Relaxed structures: NiB4

In NiB4, every Ni atom was replaced by Pd, Ir or Au. Each began in the structure of NiB4, and the atoms and the lattice relaxed within its symmetry.

NiB4 (R-3m), relaxed in TM (VASP):
{"group": "R-3m", "cell": {"a": 2.864, "c": 15.093}, "sites": [["B", "6c", 0, 0, 0.1386], ["B", "6c", 0, 0, 0.2498], ["Ni", "3a", 0, 0, 0]]}

NiB4 (R-3m), relaxed in HISS+SOC (our DFT code):
{"group": "R-3m", "cell": {"a": 2.859, "c": 15.038}, "sites": [["B", "6c", 0, 0, 0.1398], ["B", "6c", 0, 0, 0.2499], ["Ni", "3a", 0, 0, 0]]}

PdB4 (R-3m), relaxed in r2SCAN (our DFT code):
{"group": "R-3m", "cell": {"a": 2.914, "c": 16.777}, "sites": [["B", "6c", 0, 0, 0.1437], ["B", "6c", 0, 0, 0.2423], ["Pd", "3a", 0, 0, 0]]}

PdB4 (R-3m), relaxed in PBEsol (our DFT code):
{"group": "R-3m", "cell": {"a": 2.894, "c": 16.745}, "sites": [["B", "6c", 0, 0, 0.1437], ["B", "6c", 0, 0, 0.2427], ["Pd", "3a", 0, 0, 0]]}

PdB4 (R-3m), relaxed in TM (VASP):
{"group": "R-3m", "cell": {"a": 2.877, "c": 16.871}, "sites": [["B", "6c", 0, 0, 0.1436], ["B", "6c", 0, 0, 0.242], ["Pd", "3a", 0, 0, 0]]}

PdB4 (R-3m), relaxed in HSE06 (our DFT code):
{"group": "R-3m", "cell": {"a": 2.893, "c": 16.82}, "sites": [["B", "6c", 0, 0, 0.1446], ["B", "6c", 0, 0, 0.2425], ["Pd", "3a", 0, 0, 0]]}

PdB4 (R-3m), relaxed in HISS+SOC (our DFT code):
{"group": "R-3m", "cell": {"a": 2.883, "c": 16.764}, "sites": [["B", "6c", 0, 0, 0.1448], ["B", "6c", 0, 0, 0.2424], ["Pd", "3a", 0, 0, 0]]}

IrB4 (R-3m), relaxed in PBEsol (our DFT code):
{"group": "R-3m", "cell": {"a": 3.022, "c": 15.694}, "sites": [["B", "6c", 0, 0, 0.1396], ["B", "6c", 0, 0, 0.2471], ["Ir", "3a", 0, 0, 0]]}

IrB4 (R-3m), relaxed in TM (VASP):
{"group": "R-3m", "cell": {"a": 2.995, "c": 15.842}, "sites": [["B", "6c", 0, 0, 0.1395], ["B", "6c", 0, 0, 0.2458], ["Ir", "3a", 0, 0, 0]]}

IrB4 (R-3m), relaxed in HSE06 (our DFT code):
{"group": "R-3m", "cell": {"a": 3.035, "c": 15.611}, "sites": [["B", "6c", 0, 0, 0.1395], ["B", "6c", 0, 0, 0.2474], ["Ir", "3a", 0, 0, 0]]}

IrB4 (R-3m), relaxed in HISS+SOC (our DFT code):
{"group": "R-3m", "cell": {"a": 3.02, "c": 15.589}, "sites": [["B", "6c", 0, 0, 0.1392], ["B", "6c", 0, 0, 0.2468], ["Ir", "3a", 0, 0, 0]]}

AuB4 (R-3m), unstable to distortion according to a learned potential, relaxed in PBEsol (our DFT code):
{"group": "R-3m", "cell": {"a": 2.913, "c": 17.629}, "sites": [["Au", "3a", 0, 0, 0], ["B", "6c", 0, 0, 0.1406], ["B", "6c", 0, 0, 0.2367]]}

AuB4 (R-3m), unstable to distortion according to a learned potential, relaxed in TM (VASP):
{"group": "R-3m", "cell": {"a": 2.896, "c": 17.756}, "sites": [["Au", "3a", 0, 0, 0], ["B", "6c", 0, 0, 0.1406], ["B", "6c", 0, 0, 0.2361]]}

AuB4 (R-3m), unstable to distortion according to a learned potential, relaxed in HSE06 (our DFT code):
{"group": "R-3m", "cell": {"a": 2.916, "c": 17.685}, "sites": [["Au", "3a", 0, 0, 0], ["B", "6c", 0, 0, 0.141], ["B", "6c", 0, 0, 0.2363]]}

AuB4 (R-3m), unstable to distortion according to a learned potential, relaxed in HISS+SOC (our DFT code):
{"group": "R-3m", "cell": {"a": 2.934, "c": 17.182}, "sites": [["Au", "3a", 0, 0, 0], ["B", "6c", 0, 0, 0.1405], ["B", "6c", 0, 0, 0.238]]}

IrB4 (R-3m), held on the lattice of NiB4, relaxed in r2SCAN (our DFT code):
{"group": "R-3m", "cell": {"a": 2.903, "c": 14.952}, "sites": [["B", "6c", 0, 0, 0.1393], ["B", "6c", 0, 0, 0.2465], ["Ir", "3a", 0, 0, 0]]}

IrB4 (R-3m), held on the lattice of NiB4, relaxed in PBEsol (our DFT code):
{"group": "R-3m", "cell": {"a": 2.89, "c": 14.926}, "sites": [["B", "6c", 0, 0, 0.1394], ["B", "6c", 0, 0, 0.2466], ["Ir", "3a", 0, 0, 0]]}

IrB4 (R-3m), held on the lattice of NiB4, relaxed in TM (VASP):
{"group": "R-3m", "cell": {"a": 2.864, "c": 15.093}, "sites": [["B", "6c", 0, 0, 0.1391], ["B", "6c", 0, 0, 0.2453], ["Ir", "3a", 0, 0, 0]]}

IrB4 (R-3m), held on the lattice of NiB4, relaxed in HSE06 (our DFT code):
{"group": "R-3m", "cell": {"a": 2.872, "c": 15.097}, "sites": [["B", "6c", 0, 0, 0.1394], ["B", "6c", 0, 0, 0.2458], ["Ir", "3a", 0, 0, 0]]}

IrB4 (R-3m), held on the lattice of NiB4, relaxed in HISS+SOC (our DFT code):
{"group": "R-3m", "cell": {"a": 2.859, "c": 15.039}, "sites": [["B", "6c", 0, 0, 0.1392], ["B", "6c", 0, 0, 0.2456], ["Ir", "3a", 0, 0, 0]]}
